Relaxed structures: Mg4PdAg2

In Mg4PdAg2, one Ag atom in 8 was replaced by Cd, Pt or Hg. All runs used one cell of 28 atoms, in which the atoms and the lattice relaxed.

Mg4PdAg2 (R-3m), relaxed in r2SCAN+SOC:
{"group": "R-3m", "cell": {"a": 4.583, "c": 22.03}, "sites": [["Ag", "6c", 0, 0, 0.2537], ["Mg", "6c", 0, 0, 0.1264], ["Mg", "6c", 0, 0, 0.3773], ["Pd", "3a", 0, 0, 0]]}

Mg4PdAg2 (R-3m), relaxed in HSE06:
{"group": "R-3m", "cell": {"a": 4.617, "c": 22.094}, "sites": [["Ag", "6c", 0, 0, 0.2539], ["Mg", "6c", 0, 0, 0.1263], ["Mg", "6c", 0, 0, 0.3775], ["Pd", "3a", 0, 0, 0]]}

Mg4PdAg2 (R-3m), relaxed in HSEsol:
{"group": "R-3m", "cell": {"a": 4.57, "c": 21.873}, "sites": [["Ag", "6c", 0, 0, 0.2547], ["Mg", "6c", 0, 0, 0.1266], ["Mg", "6c", 0, 0, 0.3781], ["Pd", "3a", 0, 0, 0]]}

Cd substituting for Ag in Mg4PdAg2 (R-3m), 1 in 8, relaxed in r2SCAN:
{"group": "R3m", "cell": {"a": 9.168, "c": 22.253}, "sites": [["Ag", "3a", 0, 0, 0.2466], ["Ag", "9b", 0.0003, 0.5002, 0.753], ["Ag", "9b", 0.0009, 0.5004, 0.2469], ["Cd", "3a", 0, 0, 0.7549], ["Mg", "3a", 0, 0, 0.1245], ["Mg", "3a", 0, 0, 0.3735], ["Mg", "3a", 0, 0, 0.6249], ["Mg", "3a", 0, 0, 0.8814], ["Mg", "9b", 0.0012, 0.5006, 0.8762], ["Mg", "9b", 0.0072, 0.5036, 0.1244], ["Mg", "9b", 0.1681, 0.3362, 0.9591], ["Mg", "9b", 0.1712, 0.3424, 0.706], ["Pd", "3a", 0, 0, 0.5004], ["Pd", "9b", 0.0043, 0.5021, 0.4989]]}

Cd substituting for Ag in Mg4PdAg2 (R-3m), 1 in 8, relaxed in PBEsol:
{"group": "R3m", "cell": {"a": 9.131, "c": 22.071}, "sites": [["Ag", "3a", 0, 0, 0.246], ["Ag", "9b", 0.0005, 0.5002, 0.7536], ["Ag", "9b", 0.001, 0.5005, 0.2461], ["Cd", "3a", 0, 0, 0.7558], ["Mg", "3a", 0, 0, 0.1236], ["Mg", "3a", 0, 0, 0.3731], ["Mg", "3a", 0, 0, 0.6254], ["Mg", "3a", 0, 0, 0.8827], ["Mg", "9b", 0.0011, 0.5006, 0.8771], ["Mg", "9b", 0.0073, 0.5037, 0.1233], ["Mg", "9b", 0.1683, 0.3365, 0.9595], ["Mg", "9b", 0.1711, 0.3423, 0.7056], ["Pd", "3a", 0, 0, 0.5004], ["Pd", "9b", 0.0042, 0.5021, 0.499]]}

Cd substituting for Ag in Mg4PdAg2 (R-3m), 1 in 8, relaxed in r2SCAN+SOC:
{"group": "R3m", "cell": {"a": 9.173, "c": 22.201}, "sites": [["Ag", "3a", 0, 0, 0.2465], ["Ag", "9b", 0.0003, 0.5002, 0.7531], ["Ag", "9b", 0.0009, 0.5005, 0.2468], ["Cd", "3a", 0, 0, 0.755], ["Mg", "3a", 0, 0, 0.1243], ["Mg", "3a", 0, 0, 0.3735], ["Mg", "3a", 0, 0, 0.6249], ["Mg", "3a", 0, 0, 0.8817], ["Mg", "9b", 0.0012, 0.5006, 0.8764], ["Mg", "9b", 0.0072, 0.5036, 0.1242], ["Mg", "9b", 0.1681, 0.3362, 0.9591], ["Mg", "9b", 0.1711, 0.3423, 0.706], ["Pd", "3a", 0, 0, 0.5004], ["Pd", "9b", 0.0043, 0.5021, 0.499]]}

Cd substituting for Ag in Mg4PdAg2 (R-3m), 1 in 8, relaxed in HSE06:
{"group": "R3m", "cell": {"a": 9.222, "c": 22.36}, "sites": [["Ag", "3a", 0, 0, 0.2464], ["Ag", "9b", 0.0002, 0.5001, 0.7531], ["Ag", "9b", 0.0011, 0.5005, 0.2467], ["Cd", "3a", 0, 0, 0.7552], ["Mg", "3a", 0, 0, 0.1245], ["Mg", "3a", 0, 0, 0.3735], ["Mg", "3a", 0, 0, 0.6249], ["Mg", "3a", 0, 0, 0.8817], ["Mg", "9b", 0.0012, 0.5006, 0.8761], ["Mg", "9b", 0.0075, 0.5038, 0.1245], ["Mg", "9b", 0.1682, 0.3363, 0.959], ["Mg", "9b", 0.1711, 0.3422, 0.7061], ["Pd", "3a", 0, 0, 0.5004], ["Pd", "9b", 0.0045, 0.5023, 0.4989]]}

Cd substituting for Ag in Mg4PdAg2 (R-3m), 1 in 8, relaxed in HSEsol:
{"group": "R3m", "cell": {"a": 9.134, "c": 22.105}, "sites": [["Ag", "3a", 0, 0, 0.2455], ["Ag", "9b", 0.0004, 0.5002, 0.7539], ["Ag", "9b", 0.0011, 0.5006, 0.2459], ["Cd", "3a", 0, 0, 0.7563], ["Mg", "3a", 0, 0, 0.1238], ["Mg", "3a", 0, 0, 0.3733], ["Mg", "3a", 0, 0, 0.6253], ["Mg", "3a", 0, 0, 0.8826], ["Mg", "9b", 0.0011, 0.5006, 0.8768], ["Mg", "9b", 0.0076, 0.5038, 0.1237], ["Mg", "9b", 0.1683, 0.3366, 0.9592], ["Mg", "9b", 0.1709, 0.3418, 0.7059], ["Pd", "3a", 0, 0, 0.5005], ["Pd", "9b", 0.0046, 0.5023, 0.4989]]}

Pt substituting for Ag in Mg4PdAg2 (R-3m), 1 in 8, relaxed in r2SCAN:
{"group": "R3m", "cell": {"a": 9.126, "c": 22.018}, "sites": [["Ag", "3a", 0, 0, 0.2461], ["Ag", "9b", 0.167, 0.334, 0.0875], ["Ag", "9b", 0.1671, 0.3341, 0.5791], ["Mg", "3a", 0, 0, 0.1212], ["Mg", "3a", 0, 0, 0.3736], ["Mg", "3a", 0, 0, 0.6293], ["Mg", "3a", 0, 0, 0.8724], ["Mg", "9b", 0.0037, 0.5019, 0.6274], ["Mg", "9b", 0.0129, 0.5065, 0.3745], ["Mg", "9b", 0.1672, 0.3343, 0.211], ["Mg", "9b", 0.1708, 0.3417, 0.4544], ["Pd", "3a", 0, 0, 0.5001], ["Pd", "9b", 0.1686, 0.3371, 0.8347], ["Pt", "3a", 0, 0, 0.7515]]}

Pt substituting for Ag in Mg4PdAg2 (R-3m), 1 in 8, relaxed in PBEsol:
{"group": "R3m", "cell": {"a": 9.09, "c": 21.858}, "sites": [["Ag", "3a", 0, 0, 0.2453], ["Ag", "9b", 0.167, 0.334, 0.0883], ["Ag", "9b", 0.1671, 0.3341, 0.5785], ["Mg", "3a", 0, 0, 0.1203], ["Mg", "3a", 0, 0, 0.3731], ["Mg", "3a", 0, 0, 0.6293], ["Mg", "3a", 0, 0, 0.8736], ["Mg", "9b", 0.0037, 0.5018, 0.6277], ["Mg", "9b", 0.0121, 0.5061, 0.374], ["Mg", "9b", 0.1671, 0.3342, 0.212], ["Mg", "9b", 0.1704, 0.3408, 0.4537], ["Pd", "3a", 0, 0, 0.5001], ["Pd", "9b", 0.1684, 0.3367, 0.8345], ["Pt", "3a", 0, 0, 0.7522]]}

Pt substituting for Ag in Mg4PdAg2 (R-3m), 1 in 8, relaxed in r2SCAN+SOC:
{"group": "R3m", "cell": {"a": 9.117, "c": 22.036}, "sites": [["Ag", "3a", 0, 0, 0.2461], ["Ag", "9b", 0.167, 0.334, 0.5791], ["Ag", "9b", 0.167, 0.334, 0.0875], ["Mg", "3a", 0, 0, 0.1213], ["Mg", "3a", 0, 0, 0.3735], ["Mg", "3a", 0, 0, 0.6296], ["Mg", "3a", 0, 0, 0.8725], ["Mg", "9b", 0.0038, 0.5019, 0.6274], ["Mg", "9b", 0.0133, 0.5066, 0.3745], ["Mg", "9b", 0.1671, 0.3343, 0.2108], ["Mg", "9b", 0.1709, 0.3417, 0.4545], ["Pd", "3a", 0, 0, 0.5001], ["Pd", "9b", 0.1684, 0.3368, 0.8346], ["Pt", "3a", 0, 0, 0.7517]]}

Pt substituting for Ag in Mg4PdAg2 (R-3m), 1 in 8, relaxed in HSE06:
{"group": "R3m", "cell": {"a": 9.182, "c": 22.103}, "sites": [["Ag", "3a", 0, 0, 0.2458], ["Ag", "9b", 0.167, 0.3341, 0.0878], ["Ag", "9b", 0.167, 0.3341, 0.5788], ["Mg", "3a", 0, 0, 0.121], ["Mg", "3a", 0, 0, 0.3737], ["Mg", "3a", 0, 0, 0.6297], ["Mg", "3a", 0, 0, 0.8721], ["Mg", "9b", 0.0041, 0.502, 0.6274], ["Mg", "9b", 0.0144, 0.5072, 0.3747], ["Mg", "9b", 0.1672, 0.3344, 0.2111], ["Mg", "9b", 0.1714, 0.3427, 0.4542], ["Pd", "3a", 0, 0, 0.5003], ["Pd", "9b", 0.1685, 0.337, 0.8347], ["Pt", "3a", 0, 0, 0.7518]]}

Pt substituting for Ag in Mg4PdAg2 (R-3m), 1 in 8, relaxed in HSEsol:
{"group": "R3m", "cell": {"a": 9.094, "c": 21.866}, "sites": [["Ag", "3a", 0, 0, 0.245], ["Ag", "9b", 0.1671, 0.3341, 0.5781], ["Ag", "9b", 0.1671, 0.3342, 0.0886], ["Mg", "3a", 0, 0, 0.1204], ["Mg", "3a", 0, 0, 0.3734], ["Mg", "3a", 0, 0, 0.6296], ["Mg", "3a", 0, 0, 0.8729], ["Mg", "9b", 0.0042, 0.5021, 0.6276], ["Mg", "9b", 0.0135, 0.5068, 0.3744], ["Mg", "9b", 0.1671, 0.3342, 0.2118], ["Mg", "9b", 0.171, 0.3419, 0.4537], ["Pd", "3a", 0, 0, 0.5003], ["Pd", "9b", 0.1684, 0.3368, 0.8346], ["Pt", "3a", 0, 0, 0.7523]]}

Hg substituting for Ag in Mg4PdAg2 (R-3m), 1 in 8, relaxed in r2SCAN:
{"group": "R3m", "cell": {"a": 9.155, "c": 22.264}, "sites": [["Ag", "3a", 0, 0, 0.247], ["Ag", "9b", 0.1667, 0.3335, 0.0868], ["Ag", "9b", 0.1668, 0.3336, 0.5803], ["Hg", "3a", 0, 0, 0.7504], ["Mg", "3a", 0, 0, 0.1245], ["Mg", "3a", 0, 0, 0.3736], ["Mg", "3a", 0, 0, 0.6242], ["Mg", "3a", 0, 0, 0.8775], ["Mg", "9b", 0.0004, 0.5002, 0.8766], ["Mg", "9b", 0.0031, 0.5016, 0.1243], ["Mg", "9b", 0.1673, 0.3346, 0.9596], ["Mg", "9b", 0.1704, 0.3408, 0.7066], ["Pd", "3a", 0, 0, 0.4998], ["Pd", "9b", 0.0003, 0.5001, 0.5001]]}

Hg substituting for Ag in Mg4PdAg2 (R-3m), 1 in 8, relaxed in PBEsol:
{"group": "R3m", "cell": {"a": 9.12, "c": 22.089}, "sites": [["Ag", "3a", 0, 0, 0.2463], ["Ag", "9b", 0.1667, 0.3334, 0.0875], ["Ag", "9b", 0.1668, 0.3335, 0.5796], ["Hg", "3a", 0, 0, 0.7514], ["Mg", "3a", 0, 0, 0.1236], ["Mg", "3a", 0, 0, 0.3733], ["Mg", "3a", 0, 0, 0.6245], ["Mg", "3a", 0, 0, 0.8788], ["Mg", "9b", 0.0004, 0.5002, 0.8775], ["Mg", "9b", 0.0036, 0.5018, 0.1233], ["Mg", "9b", 0.1675, 0.335, 0.96], ["Mg", "9b", 0.1706, 0.3412, 0.7061], ["Pd", "3a", 0, 0, 0.4998], ["Pd", "9b", 0.0003, 0.5002, 0.5001]]}

Hg substituting for Ag in Mg4PdAg2 (R-3m), 1 in 8, relaxed in r2SCAN+SOC:
{"group": "R3m", "cell": {"a": 9.155, "c": 22.21}, "sites": [["Ag", "3a", 0, 0, 0.2468], ["Ag", "9b", 0.1667, 0.3335, 0.087], ["Ag", "9b", 0.1668, 0.3335, 0.5802], ["Hg", "3a", 0, 0, 0.7505], ["Mg", "3a", 0, 0, 0.1241], ["Mg", "3a", 0, 0, 0.3736], ["Mg", "3a", 0, 0, 0.6245], ["Mg", "3a", 0, 0, 0.8774], ["Mg", "9b", 0.0003, 0.5002, 0.8768], ["Mg", "9b", 0.0025, 0.5012, 0.124], ["Mg", "9b", 0.1671, 0.3343, 0.9597], ["Mg", "9b", 0.1697, 0.3395, 0.7066], ["Pd", "3a", 0, 0, 0.4998], ["Pd", "9b", 0.0002, 0.5001, 0.5002]]}

Hg substituting for Ag in Mg4PdAg2 (R-3m), 1 in 8, relaxed in HSE06:
{"group": "R3m", "cell": {"a": 9.208, "c": 22.375}, "sites": [["Ag", "3a", 0, 0, 0.2467], ["Ag", "9b", 0.1667, 0.3334, 0.5802], ["Ag", "9b", 0.1668, 0.3336, 0.087], ["Hg", "3a", 0, 0, 0.7508], ["Mg", "3a", 0, 0, 0.1245], ["Mg", "3a", 0, 0, 0.3737], ["Mg", "3a", 0, 0, 0.6243], ["Mg", "3a", 0, 0, 0.8776], ["Mg", "9b", 0.0004, 0.5002, 0.8765], ["Mg", "9b", 0.0033, 0.5016, 0.1243], ["Mg", "9b", 0.1673, 0.3346, 0.9595], ["Mg", "9b", 0.1702, 0.3404, 0.7067], ["Pd", "3a", 0, 0, 0.4999], ["Pd", "9b", 0.0006, 0.5003, 0.5001]]}

Hg substituting for Ag in Mg4PdAg2 (R-3m), 1 in 8, relaxed in HSEsol:
{"group": "R3m", "cell": {"a": 9.118, "c": 22.131}, "sites": [["Ag", "3a", 0, 0, 0.2458], ["Ag", "9b", 0.0001, 0.5, 0.246], ["Ag", "9b", 0.1667, 0.3334, 0.0877], ["Hg", "3a", 0, 0, 0.752], ["Mg", "3a", 0, 0, 0.1238], ["Mg", "3a", 0, 0, 0.3735], ["Mg", "3a", 0, 0, 0.6247], ["Mg", "3a", 0, 0, 0.8786], ["Mg", "9b", 0.0004, 0.5002, 0.8771], ["Mg", "9b", 0.0036, 0.5018, 0.1237], ["Mg", "9b", 0.1674, 0.3348, 0.9597], ["Mg", "9b", 0.1701, 0.3402, 0.7064], ["Pd", "3a", 0, 0, 0.5], ["Pd", "9b", 0.0009, 0.5004, 0.5]]}
